Trigonal ZnGa2AsPO7 from first principles

This crystal was derived from CaGa2As2O7 (R32) by replacing 50% of the As by P in an ordered pattern, then replacing Ca by Zn.

Method
We optimised the atoms and lattice with plane-wave HSE06 in VASP, keeping the symmetry. For comparison we relaxed it with r2SCAN (VASP) and the machine-learned potential SevenNet-0+D3(BJ).

Computing times, on virtual CPUs of a shared Intel Xeon server
Method | k-points | One run
HSE06 (VASP) | 3×3×3 | 2.3 min on 16 CPUs
r2SCAN (VASP) | 6×6×6 | 5.2 min on 4 CPUs
sX-LDA (VASP) | 3×3×3 | 3.4 min on 12 CPUs
SevenNet-0+D3(BJ) | n/a | under 1 s on 1 CPU
One run is the wall time to compute the 12-atom cell from scratch, at fixed geometry with those k-points, plus any analysis of its bands, orbitals and charges, which differs between methods. Semilocal runs correct the energies, forces and stresses of HSE06 (VASP) for a coarse k-mesh, and a single run's time leaves them out.

A machine-learned potential finds that this structure, once disturbed, distorts and gains at least 47 meV per atom. The formation energy's elemental references include orthorhombic P. The HSE06 k-mesh is coarse, which can put its gap about 0.05 eV off.

Properties
Band gap (eV): HSE06 gives 4.02, r2SCAN gives 3.15
Formation energy (eV/atom): HSE06 gives −1.611, r2SCAN gives −1.682, SevenNet-0+D3(BJ) gives −1.552
Volume per atom (Å³): HSE06 gives 13.61, r2SCAN gives 13.47, SevenNet-0+D3(BJ) gives 13.54
Harmonic-mean electron mass (m_e): r2SCAN gives 0.694

In HSE06 the gap is indirect; the conduction edge is mainly Zn s, Ga s and O s.

Stability
At 0 K, SevenNet-0+D3(BJ) finds it unstable, with imaginary vibration at the zone centre (down to 87i cm⁻¹).

Structure
The crystal is trigonal (R3). Its primitive cell in fractional coordinates:
a, b, c = 4.99, 4.99, 8.104 Å; α, β, γ = 90°, 107.93°, 120°
O 0.9957 0.4978 0.4935
O 0.5358 0.9769 0.8185
O 0.8416 0.5589 0.8185
O 0.2596 0.2827 0.8185
O 0.1457 0.7309 0.1782
O 0.7634 0.0325 0.1782
O 0.4473 0.4148 0.1782
Zn 0.0063 0.0032 0.0095
Ga 0.8406 0.4203 0.2609
Ga 0.1501 0.575 0.7251
P 0.4805 0.2403 0.7208
As 0.5333 0.7667 0.3